Relaxed structures: Zn2Si2PSb2As

Biaxial strain was applied to Zn2Si2PSb2As in the (001) plane. Positive strain is tensile. Indices refer to the conventional cell of the ordered crystal (C2). The atoms and the rest of the lattice relaxed, so that the only stress is the imposed one.

Zn2Si2PSb2As (C2), relaxed in HSE06 (VASP):
{"group": "C2", "cell": {"a": 12.672, "b": 5.833, "c": 5.745, "beta": 116.59}, "sites": [["As", "2a", 0, 0.279, 0], ["P", "2b", 0, 0.7344, 0.5], ["Sb", "4c", 0.25, 0.26, 0.7463], ["Si", "4c", 0.1142, 0.5148, 0.3705], ["Zn", "4c", 0.1105, 0.9995, 0.8507]]}

Zn2Si2PSb2As (C2), relaxed in r2SCAN (VASP):
{"group": "C2", "cell": {"a": 12.687, "b": 5.811, "c": 5.737, "beta": 116.52}, "sites": [["As", "2a", 0, 0.2759, 0], ["P", "2b", 0, 0.7378, 0.5], ["Sb", "4c", 0.2499, 0.2599, 0.7491], ["Si", "4c", 0.114, 0.5153, 0.3705], ["Zn", "4c", 0.1103, 0.9989, 0.8503]]}

Zn2Si2PSb2As (C2), +1.5% biaxial strain in the (001) plane, relaxed in HSE06 (VASP):
{"group": "C2", "cell": {"a": 12.769, "b": 5.92, "c": 5.697, "beta": 115.97}, "sites": [["As", "2a", 0, 0.7201, 0], ["P", "2b", 0, 0.2671, 0.5], ["Sb", "4c", 0.2498, 0.242, 0.2465], ["Si", "4c", 0.1144, 0.4843, 0.857], ["Zn", "4c", 0.1105, 0.9992, 0.3699]]}

Zn2Si2PSb2As (C2), +1.5% biaxial strain in the (001) plane, relaxed in PBEsol (VASP):
{"group": "C2", "cell": {"a": 12.749, "b": 5.872, "c": 5.657, "beta": 115.8}, "sites": [["As", "2a", 0, 0.7256, 0], ["P", "2b", 0, 0.262, 0.5], ["Sb", "4c", 0.2499, 0.242, 0.2525], ["Si", "4c", 0.1148, 0.4837, 0.8571], ["Zn", "4c", 0.1092, 0.9996, 0.3693]]}

Zn2Si2PSb2As (C2), +1.5% biaxial strain in the (001) plane, relaxed in r2SCAN (VASP):
{"group": "C2", "cell": {"a": 12.78, "b": 5.899, "c": 5.689, "beta": 115.88}, "sites": [["As", "2a", 0, 0.7234, 0], ["P", "2b", 0, 0.2641, 0.5], ["Sb", "4c", 0.2498, 0.2418, 0.2496], ["Si", "4c", 0.1142, 0.484, 0.8569], ["Zn", "4c", 0.1101, 0.9995, 0.3705]]}

Zn2Si2PSb2As (C2), +3% biaxial strain in the (001) plane, relaxed in HSE06 (VASP):
{"group": "C2", "cell": {"a": 12.809, "b": 6.008, "c": 5.65, "beta": 114.79}, "sites": [["As", "2a", 0, 0.7191, 0], ["P", "2b", 0, 0.2689, 0.5], ["Sb", "4c", 0.2496, 0.2433, 0.2466], ["Si", "4c", 0.1146, 0.4837, 0.8564], ["Zn", "4c", 0.1105, 0.9981, 0.37]]}

Zn2Si2PSb2As (C2), +3% biaxial strain in the (001) plane, relaxed in PBEsol (VASP):
{"group": "C2", "cell": {"a": 12.786, "b": 5.959, "c": 5.603, "beta": 114.57}, "sites": [["As", "2a", 0, 0.7247, 0], ["P", "2b", 0, 0.2635, 0.5], ["Sb", "4c", 0.2496, 0.2436, 0.253], ["Si", "4c", 0.1149, 0.483, 0.8563], ["Zn", "4c", 0.1092, 0.9983, 0.3692]]}

Zn2Si2PSb2As (C2), +3% biaxial strain in the (001) plane, relaxed in r2SCAN (VASP):
{"group": "C2", "cell": {"a": 12.821, "b": 5.986, "c": 5.642, "beta": 114.71}, "sites": [["As", "2a", 0, 0.7223, 0], ["P", "2b", 0, 0.2652, 0.5], ["Sb", "4c", 0.2497, 0.2433, 0.2496], ["Si", "4c", 0.1143, 0.4831, 0.8561], ["Zn", "4c", 0.1106, 0.9988, 0.3705]]}

Zn2Si2PSb2As (C2), +4.5% biaxial strain in the (001) plane, relaxed in HSE06 (VASP):
{"group": "C2", "cell": {"a": 12.856, "b": 6.095, "c": 5.603, "beta": 113.63}, "sites": [["As", "2a", 0, 0.7182, 0], ["P", "2b", 0, 0.2706, 0.5], ["Sb", "4c", 0.2493, 0.2444, 0.2468], ["Si", "4c", 0.1147, 0.4831, 0.8558], ["Zn", "4c", 0.1106, 0.9972, 0.3702]]}

Zn2Si2PSb2As (C2), +4.5% biaxial strain in the (001) plane, relaxed in PBEsol (VASP):
{"group": "C2", "cell": {"a": 12.828, "b": 6.046, "c": 5.546, "beta": 113.32}, "sites": [["As", "2a", 0, 0.7242, 0], ["P", "2b", 0, 0.2653, 0.5], ["Sb", "4c", 0.2494, 0.2449, 0.2535], ["Si", "4c", 0.115, 0.4823, 0.8556], ["Zn", "4c", 0.109, 0.9971, 0.3691]]}

Zn2Si2PSb2As (C2), +4.5% biaxial strain in the (001) plane, relaxed in r2SCAN (VASP):
{"group": "C2", "cell": {"a": 12.869, "b": 6.073, "c": 5.592, "beta": 113.52}, "sites": [["As", "2a", 0, 0.7212, 0], ["P", "2b", 0, 0.2669, 0.5], ["Sb", "4c", 0.2495, 0.2445, 0.2502], ["Si", "4c", 0.1144, 0.4826, 0.8555], ["Zn", "4c", 0.1104, 0.9979, 0.3704]]}

Zn2Si2PSb2As (C2), +4.5% biaxial strain in the (001) plane, other dimensions held, relaxed in HSE06 (VASP):
{"group": "C2", "cell": {"a": 12.944, "b": 6.095, "c": 5.797, "beta": 114.95}, "sites": [["As", "2a", 0, 0.7173, 0], ["P", "2b", 0, 0.2698, 0.5], ["Sb", "4c", 0.2496, 0.2433, 0.243], ["Si", "4c", 0.1139, 0.4832, 0.8557], ["Zn", "4c", 0.1127, 0.9991, 0.3728]]}

Zn2Si2PSb2As (C2), +4.5% biaxial strain in the (001) plane, other dimensions held, relaxed in PBEsol (VASP):
{"group": "C2", "cell": {"a": 12.929, "b": 6.046, "c": 5.764, "beta": 114.83}, "sites": [["As", "2a", 0, 0.7234, 0], ["P", "2b", 0, 0.264, 0.5], ["Sb", "4c", 0.2497, 0.2436, 0.2493], ["Si", "4c", 0.1143, 0.4826, 0.8557], ["Zn", "4c", 0.1111, 0.9992, 0.3715]]}

Zn2Si2PSb2As (C2), +4.5% biaxial strain in the (001) plane, other dimensions held, relaxed in r2SCAN (VASP):
{"group": "C2", "cell": {"a": 12.959, "b": 6.073, "c": 5.79, "beta": 114.87}, "sites": [["As", "2a", 0, 0.7207, 0], ["P", "2b", 0, 0.2663, 0.5], ["Sb", "4c", 0.2497, 0.243, 0.2464], ["Si", "4c", 0.1137, 0.4828, 0.8557], ["Zn", "4c", 0.1125, 0.9997, 0.3737]]}
